Computed properties of ScSeF (P63mc)

This crystal was built from BiSeF (P63mc) by replacing Bi by Sc.

Method
Structure relaxed by PBEsol in the program GPAW. Relaxed separately: the hybrid HSE06 (VASP) and the machine-learned potential PET-MAD-S 1.6.

Computing times, on virtual CPUs of a shared Intel Xeon server
Method | k-points | One run
PBEsol (GPAW) | 8×8×3 | 42 s on 2 CPUs
r2SCAN (VASP) | 8×8×3 | not given
TASK (VASP) | 8×8×3 | not given
HSE06 (VASP) | 4×4×2 | not given
HSE12 (VASP) | 4×4×2 | not given
PET-MAD-S 1.6 | n/a | under 1 s on 1 CPU
One run is the wall time to compute the 6-atom cell from scratch, at fixed geometry with those k-points, plus any analysis of its bands, orbitals and charges, which differs between methods. Semilocal runs correct the energies, forces and stresses of HSE06 (VASP) and HSE12 (VASP) for a coarse k-mesh, and a single run's time leaves them out.

The HSE06 k-mesh is coarse, which can put its gap about 0.05 eV off.

Structure
The crystal is hexagonal (P63mc). Its primitive cell in JSON:
{"lattice_angstrom": [[3.6985, 0.0, 0.0], [-1.8492, 3.203, 0.0], [0.0, 0.0, 8.7338]], "species": ["F", "F", "Se", "Se", "Sc", "Sc"], "fractional": [[0.0, 0.0, 0.0771], [0.0, 0.0, 0.5771], [0.3333, 0.6667, 0.3322], [0.6667, 0.3333, 0.8322], [0.3333, 0.6667, 0.0141], [0.6667, 0.3333, 0.5141]]}

Sc has 3 F at 2.21 and 4 Se at 2.66 to 2.78 Å.

Properties
Property | PBEsol | HSE06 | PET-MAD-S 1.6
Band gap (eV) | 1.62 | 2.86 | n/a
Formation energy (eV/atom) | −2.555 | −2.754 | −2.833
Volume per atom (Å³) | 17.24 | 17.79 | 17.73
Bulk modulus (GPa) | 84 | n/a | 80
Harmonic-mean electron mass (m_e) | 1.518 | 1.369 | n/a
Harmonic-mean hole mass (m_e) | 0.77 | n/a | n/a

In PBEsol the gap is indirect; the valence edge is mainly Se p; the conduction edge is mainly Sc d. TASK in the program VASP disagrees on the harmonic-mean hole mass, giving 1.79 m_e. r2SCAN in the program VASP disagrees on the harmonic-mean hole mass, giving 1.07 m_e.

Stability
At 0 K, PBEsol finds no imaginary vibration at the zone centre.